Relaxed structures: Zr2P2ClBr

Biaxial strain was applied to a sheet of Zr2P2ClBr in its plane. Positive strain is tensile. Only the atoms relaxed in the strained cells.

A sheet of Zr2P2ClBr, relaxed in PBEsol (GPAW):
6
Lattice="3.7977 0 0 -1.8989 3.2889 0 0 0 19.9302" pbc="T T F"
Cl 0 2.193 6.263
Zr 0 0 7.903
P 1.899 1.096 9.21
P 0 0 10.523
Zr 1.899 1.096 11.831
Br 0 2.193 13.657

A sheet of Zr2P2ClBr, -2% biaxial strain in its plane, relaxed in PBEsol (GPAW):
6
Lattice="3.7218 0 0 -1.8609 3.2232 0 0 0 19.9302" pbc="T T F"
Cl 0 2.149 6.209
Zr 0 0 7.864
P 1.861 1.074 9.259
P 0 0 10.473
Zr 1.861 1.074 11.869
Br 0 2.149 13.712

A sheet of Zr2P2ClBr, -1% biaxial strain in its plane, relaxed in PBEsol (GPAW):
6
Lattice="3.7598 0 0 -1.8799 3.2561 0 0 0 19.9302" pbc="T T F"
Cl 0 2.171 6.234
Zr 0 0 7.884
P 1.88 1.085 9.232
P 0 0 10.501
Zr 1.88 1.085 11.85
Br 0 2.171 13.687

A sheet of Zr2P2ClBr, +1% biaxial strain in its plane, relaxed in PBEsol (GPAW):
6
Lattice="3.8357 0 0 -1.9179 3.3218 0 0 0 19.9302" pbc="T T F"
Cl 0 2.215 6.291
Zr 0 0 7.918
P 1.918 1.107 9.196
P 0 0 10.537
Zr 1.918 1.107 11.815
Br 0 2.215 13.628

A sheet of Zr2P2ClBr, +2% biaxial strain in its plane, relaxed in PBEsol (GPAW):
6
Lattice="3.8737 0 0 -1.9369 3.3547 0 0 0 19.9302" pbc="T T F"
Cl 0 2.236 6.319
Zr 0 0 7.934
P 1.937 1.118 9.181
P 0 0 10.553
Zr 1.937 1.118 11.799
Br 0 2.236 13.6
